Relaxed structures: Ca2Pd6Sb

In Ca2Pd6Sb, one Pd atom in 24 (10-fold site) was replaced by Li, Co or Au. All runs used one cell of 36 atoms, in which the atoms and the lattice relaxed.

Li substituting for Pd (10-fold site) in Ca2Pd6Sb (C2/m), 1 in 24, relaxed in r2SCAN:
36
Lattice="-1.5534 5.6964 6.0766 -1.5534 -5.6964 6.0766 9.9039 0 0.0201" pbc="T T T"
Sb 9.895 0 0.041
Ca 3.303 0 1.016
Pd 0.88 -1.516 1.933
Pd 8.176 0 1.936
Pd 0.88 1.516 1.933
Pd 5.814 -1.372 1.974
Pd 5.814 1.372 1.974
Li 0.098 0 3.805
Pd 7.486 -1.497 4.129
Pd 2.468 -1.345 4.136
Pd 2.468 1.345 4.136
Pd 7.486 1.497 4.129
Pd 5.092 -2.879 4.173
Pd 5.092 2.879 4.173
Ca 0.102 -2.877 5.122
Ca 5.062 0 5.07
Ca 0.102 2.877 5.122
Sb -1.517 0 6.041
Sb 3.385 -2.814 6.091
Sb 3.385 2.814 6.091
Ca 6.698 -2.83 7.098
Ca 6.698 2.83 7.098
Ca 1.772 0 7.178
Pd 1.72 -2.858 8.045
Pd -0.664 -1.476 8.037
Pd 6.697 0 8.022
Pd -0.664 1.476 8.037
Pd 1.72 2.858 8.045
Pd 4.299 -1.36 8.052
Pd 4.299 1.36 8.052
Pd 5.937 -1.481 10.228
Pd 0.958 -1.367 10.231
Pd -1.424 0 10.239
Pd 0.958 1.367 10.231
Pd 5.937 1.481 10.228
Ca 3.491 0 11.195

Li substituting for Pd (10-fold site) in Ca2Pd6Sb (C2/m), 1 in 24, relaxed in PBEsol:
36
Lattice="-1.5388 5.6575 6.0341 -1.5388 -5.6575 6.0341 9.8016 0 0.0176" pbc="T T T"
Sb 9.795 0 0.037
Ca 3.262 0 1.007
Pd 0.861 -1.506 1.93
Pd 8.089 0 1.922
Pd 0.861 1.506 1.93
Pd 5.746 -1.359 1.967
Pd 5.746 1.359 1.967
Li 0.098 0 3.796
Pd 5.039 -2.856 4.139
Pd 7.416 -1.489 4.092
Pd 2.459 -1.335 4.099
Pd 2.459 1.335 4.099
Pd 7.416 1.489 4.092
Pd 5.039 2.856 4.139
Ca 5.011 0 5.035
Ca 0.107 -2.857 5.08
Ca 0.107 2.857 5.08
Sb 3.351 -2.799 6.048
Sb -1.512 0 6.002
Sb 3.351 2.799 6.048
Ca 6.621 -2.814 7.05
Ca 6.621 2.814 7.05
Ca 1.75 0 7.128
Pd 1.695 -2.837 7.987
Pd -0.669 -1.467 7.985
Pd 4.241 -1.349 8.003
Pd 6.616 0 7.967
Pd 4.241 1.349 8.003
Pd -0.669 1.467 7.985
Pd 1.695 2.837 7.987
Pd 5.882 -1.475 10.146
Pd 0.956 -1.356 10.147
Pd 0.956 1.356 10.147
Pd 5.882 1.475 10.146
Pd -1.406 0 10.163
Ca 3.459 0 11.11

Co substituting for Pd (10-fold site) in Ca2Pd6Sb (C2/m), 1 in 24, spin-polarized, relaxed in r2SCAN:
36
Lattice="-1.525 5.6957 6.0896 -1.525 -5.6957 6.0896 9.8351 0 0.0485" pbc="T T T"
Ca 3.27 0 1.039
Pd 0.832 -1.485 1.991
Pd 5.796 -1.366 1.984
Pd 8.162 0 1.985
Pd 5.796 1.366 1.984
Pd 0.832 1.485 1.991
Co 0.107 0 3.985
Pd 7.488 -1.499 4.146
Pd 7.488 1.499 4.146
Pd 5.068 -2.85 4.186
Pd 2.416 -1.342 4.19
Pd 2.416 1.342 4.19
Pd 5.068 2.85 4.186
Ca 0.115 -2.877 5.141
Ca 5.05 0 5.09
Ca 0.115 2.877 5.141
Sb -1.439 0 6.039
Sb 3.381 -2.825 6.121
Sb 3.381 2.825 6.121
Ca 6.672 -2.831 7.099
Ca 6.672 2.831 7.099
Ca 1.776 0 7.193
Pd -0.646 -1.491 8.045
Pd 6.679 0 8.037
Pd -0.646 1.491 8.045
Pd 1.718 -2.884 8.082
Pd 4.291 -1.364 8.079
Pd 4.291 1.364 8.079
Pd 1.718 2.884 8.082
Pd -1.378 0 10.236
Pd 5.925 -1.479 10.256
Pd 0.99 -1.368 10.253
Pd 0.99 1.368 10.253
Pd 5.925 1.479 10.256
Ca 3.501 0 11.214
Sb 6.783 0 12.224

Co substituting for Pd (10-fold site) in Ca2Pd6Sb (C2/m), 1 in 24, spin-polarized, relaxed in PBEsol:
36
Lattice="-1.5058 5.6546 6.0376 -1.5058 -5.6546 6.0376 9.7128 0 0.0485" pbc="T T T"
Sb 0.002 0 0.002
Ca 3.221 0 1.035
Pd 0.795 -1.465 2.015
Pd 5.724 -1.352 1.972
Pd 8.076 0 1.992
Pd 5.724 1.352 1.972
Pd 0.795 1.465 2.015
Co 0.106 0 3.996
Pd 5.01 -2.824 4.145
Pd 7.408 -1.496 4.109
Pd 7.408 1.496 4.109
Pd 5.01 2.824 4.145
Pd 2.388 -1.328 4.155
Pd 2.388 1.328 4.155
Ca 4.994 0 5.045
Ca 0.115 -2.848 5.094
Ca 0.115 2.848 5.094
Sb -1.376 0 5.971
Sb 3.336 -2.81 6.067
Sb 3.336 2.81 6.067
Ca 6.584 -2.813 7.026
Ca 6.584 2.813 7.026
Ca 1.74 0 7.104
Pd 6.599 0 7.943
Pd 1.688 -2.87 8.015
Pd -0.657 -1.488 7.989
Pd 4.223 -1.35 8.013
Pd 4.223 1.35 8.013
Pd -0.657 1.488 7.989
Pd 1.688 2.87 8.015
Pd 5.868 -1.463 10.148
Pd -1.359 0 10.143
Pd 5.868 1.463 10.148
Pd 0.989 -1.354 10.152
Pd 0.989 1.354 10.152
Ca 3.468 0 11.108

Au substituting for Pd (10-fold site) in Ca2Pd6Sb (C2/m), 1 in 24, relaxed in r2SCAN:
36
Lattice="-1.5761 5.6933 6.1136 -1.5761 -5.6933 6.1136 9.9124 0 -0.0145" pbc="T T T"
Ca 3.308 0 0.995
Pd 0.887 -1.505 1.926
Pd 8.206 0 1.919
Pd 0.887 1.505 1.926
Pd 5.828 -1.363 1.958
Pd 5.828 1.363 1.958
Pd 7.465 -1.482 4.141
Pd 2.532 -1.38 4.13
Au 0.165 0 4.133
Pd 2.532 1.38 4.13
Pd 7.465 1.482 4.141
Pd 5.07 -2.84 4.161
Pd 5.07 2.84 4.161
Ca 0.082 -2.876 5.141
Ca 5.033 0 5.112
Ca 0.082 2.876 5.141
Sb 3.389 -2.856 6.106
Sb 8.271 0 6.128
Sb 3.389 2.856 6.106
Ca 6.673 -2.845 7.109
Ca 1.723 0 7.122
Ca 6.673 2.845 7.109
Pd 1.696 -2.83 8.04
Pd 1.696 2.83 8.04
Pd -0.701 -1.475 8.071
Pd 4.242 -1.365 8.072
Pd 6.617 0 8.078
Pd 4.242 1.365 8.072
Pd -0.701 1.475 8.071
Pd 5.88 -1.494 10.26
Pd 0.93 -1.365 10.255
Pd -1.459 0 10.284
Pd 0.93 1.365 10.255
Pd 5.88 1.494 10.26
Ca 3.461 0 11.212
Sb 6.752 0 12.207

Au substituting for Pd (10-fold site) in Ca2Pd6Sb (C2/m), 1 in 24, relaxed in PBEsol:
36
Lattice="-1.5577 5.6569 6.068 -1.5577 -5.6569 6.068 9.8043 0 -0.0125" pbc="T T T"
Ca 3.266 0 0.988
Pd 0.868 -1.498 1.918
Pd 8.111 0 1.905
Pd 0.868 1.498 1.918
Pd 5.753 -1.352 1.954
Pd 5.753 1.352 1.954
Pd 5.022 -2.822 4.13
Pd 7.395 -1.474 4.103
Pd 2.512 -1.367 4.091
Au 0.158 0 4.098
Pd 2.512 1.367 4.091
Pd 7.395 1.474 4.103
Pd 5.022 2.822 4.13
Ca 0.087 -2.856 5.098
Ca 4.983 0 5.071
Ca 0.087 2.856 5.098
Sb 3.352 -2.835 6.062
Sb 8.186 0 6.084
Sb 3.352 2.835 6.062
Ca 6.597 -2.826 7.061
Ca 1.702 0 7.075
Ca 6.597 2.826 7.061
Pd 1.674 -2.814 7.985
Pd -0.702 -1.468 8.02
Pd 4.189 -1.353 8.023
Pd 6.544 0 8.021
Pd 4.189 1.353 8.023
Pd -0.702 1.468 8.02
Pd 1.674 2.814 7.985
Pd 5.83 -1.487 10.177
Pd 0.933 -1.354 10.171
Pd -1.436 0 10.206
Pd 0.933 1.354 10.171
Pd 5.83 1.487 10.177
Ca 3.43 0 11.126
Sb 6.681 0 12.117
